Relaxed structures: CaPtSi

Films of CaPtSi with (001) faces were cut to different thicknesses. Each has the bulk's composition, and bare surfaces. The in-plane lattice was held at the bulk's, and all atoms relaxed.

The (001) surface of CaPtSi (P213), 6.3 Å film, relaxed in r2SCAN:
12
Lattice="6.3444 0 0 0 6.3444 0 0 0 18.2857" pbc="T T F"
Si 0.503 5.938 6.549
Ca 3.922 0.794 6.895
Pt 5.261 4.422 7.108
Pt 1.121 1.12 8.129
Ca 2.439 4.005 8.394
Si 5.787 2.668 8.471
Si 2.615 0.504 9.815
Ca 5.611 5.512 9.891
Pt 4.293 2.052 10.157
Pt 2.089 5.095 11.177
Ca 0.75 2.379 11.391
Si 3.675 3.578 11.737

The (001) surface of CaPtSi (P213), 6.3 Å film, relaxed in PBEsol:
12
Lattice="6.3112 0 0 0 6.3112 0 0 0 18.2857" pbc="T T F"
Si 0.481 5.9 6.581
Ca 3.906 0.825 6.945
Pt 5.179 4.403 7.099
Pt 1.143 1.102 8.149
Ca 2.427 4.003 8.414
Si 5.798 2.678 8.457
Si 2.642 0.478 9.829
Ca 5.582 5.463 9.872
Pt 4.299 2.053 10.137
Pt 2.024 5.064 11.187
Ca 0.751 2.33 11.34
Si 3.637 3.567 11.705

The (001) surface of CaPtSi (P213), 9.5 Å film, relaxed in r2SCAN:
18
Lattice="6.3444 0 0 0 6.3444 0 0 0 21.4413" pbc="T T F"
Si 0.594 5.867 6.507
Ca 4.053 0.762 6.893
Pt 5.365 4.368 7.17
Pt 1.181 1.1 8.036
Ca 2.481 3.975 8.362
Si 5.872 2.622 8.571
Si 2.655 0.462 9.695
Ca 5.586 5.521 9.908
Pt 4.259 2.066 10.151
Pt 2.085 5.239 11.291
Ca 0.759 2.349 11.533
Si 3.689 3.634 11.747
Si 0.472 5.794 12.87
Ca 3.863 0.803 13.079
Pt 5.163 4.273 13.405
Pt 0.98 1.196 14.271
Ca 2.292 3.934 14.549
Si 5.75 2.695 14.934

The (001) surface of CaPtSi (P213), 9.5 Å film, relaxed in PBEsol:
18
Lattice="6.3112 0 0 0 6.3112 0 0 0 21.4413" pbc="T T F"
Si 0.563 5.807 6.537
Ca 4.038 0.794 6.944
Pt 5.273 4.344 7.195
Pt 1.194 1.076 8.044
Ca 2.461 3.967 8.404
Si 5.883 2.622 8.581
Si 2.661 0.452 9.707
Ca 5.554 5.482 9.916
Pt 4.257 2.061 10.14
Pt 2.054 5.217 11.301
Ca 0.757 2.326 11.525
Si 3.65 3.607 11.734
Si 0.428 5.778 12.86
Ca 3.851 0.812 13.038
Pt 5.117 4.232 13.398
Pt 1.038 1.188 14.246
Ca 2.273 3.949 14.498
Si 5.748 2.651 14.904

The (001) surface of CaPtSi (P213), 12.6 Å film, relaxed in r2SCAN:
24
Lattice="6.3444 0 0 0 6.3444 0 0 0 24.597" pbc="T T F"
Si 0.511 5.881 6.497
Ca 4.017 0.804 6.878
Pt 5.305 4.368 7.181
Pt 1.145 1.116 8.005
Ca 2.429 3.992 8.344
Si 5.836 2.626 8.581
Si 2.611 0.516 9.687
Ca 5.54 5.545 9.905
Pt 4.231 2.092 10.178
Pt 2.052 5.266 11.25
Ca 0.741 2.378 11.529
Si 3.649 3.678 11.764
Si 0.477 5.839 12.833
Ca 3.914 0.794 13.068
Pt 5.225 4.251 13.347
Pt 1.058 1.08 14.419
Ca 2.368 3.971 14.692
Si 5.783 2.656 14.91
Si 2.664 0.547 16.016
Ca 5.601 5.525 16.253
Pt 4.317 2.056 16.592
Pt 2.133 5.149 17.416
Ca 0.845 2.368 17.719
Si 3.683 3.636 18.1

The (001) surface of CaPtSi (P213), 12.6 Å film, relaxed in PBEsol:
24
Lattice="6.3112 0 0 0 6.3112 0 0 0 24.597" pbc="T T F"
Si 0.484 5.816 6.526
Ca 4.009 0.827 6.934
Pt 5.223 4.336 7.219
Pt 1.154 1.091 8.011
Ca 2.408 3.974 8.384
Si 5.843 2.618 8.608
Si 2.612 0.506 9.698
Ca 5.507 5.502 9.928
Pt 4.229 2.076 10.188
Pt 2.036 5.233 11.254
Ca 0.743 2.36 11.537
Si 3.62 3.643 11.771
Si 0.465 5.823 12.826
Ca 3.899 0.796 13.059
Pt 5.192 4.234 13.342
Pt 1.073 1.079 14.409
Ca 2.351 3.965 14.669
Si 5.767 2.649 14.899
Si 2.687 0.538 15.989
Ca 5.564 5.493 16.213
Pt 4.309 2.064 16.586
Pt 2.067 5.13 17.378
Ca 0.853 2.328 17.663
Si 3.639 3.65 18.071
